Relaxed structures: KLiNb2O6

In KLiNb2O6, every Nb atom was replaced by Ta or Bi. Each began in the structure of KLiNb2O6, and the atoms and the lattice relaxed within its symmetry.

KLiTa2O6 (R32), unstable to distortion according to a learned potential, relaxed in PBEsol (Quantum ESPRESSO) (doubtful):
{"group": "R32", "cell": {"a": 5.48, "c": 13.707}, "sites": [["K", "3a", 0, 0, 0], ["Li", "3b", 0, 0, 0.5], ["O", "9d", 0, 0.5326, 0], ["O", "9e", 0, 0.4199, 0.5], ["Ta", "6c", 0, 0, 0.2491]]}

KLiBi2O6 (R32), unstable to distortion according to a learned potential, relaxed in PBE (SIESTA):
{"group": "R32", "cell": {"a": 5.919, "c": 14.523}, "sites": [["Bi", "6c", 0, 0, 0.2479], ["K", "3a", 0, 0, 0], ["Li", "3b", 0, 0, 0.5], ["O", "9d", 0, 0.5791, 0], ["O", "9e", 0, 0.3684, 0.5]]}

KLiBi2O6 (R32), held on the lattice of KLiNb2O6, relaxed in PBE (SIESTA):
{"group": "R32", "cell": {"a": 5.545, "c": 13.873}, "sites": [["Bi", "6c", 0, 0, 0.246], ["K", "3a", 0, 0, 0], ["Li", "3b", 0, 0, 0.5], ["O", "9d", 0, 0.5812, 0], ["O", "9e", 0, 0.3482, 0.5]]}
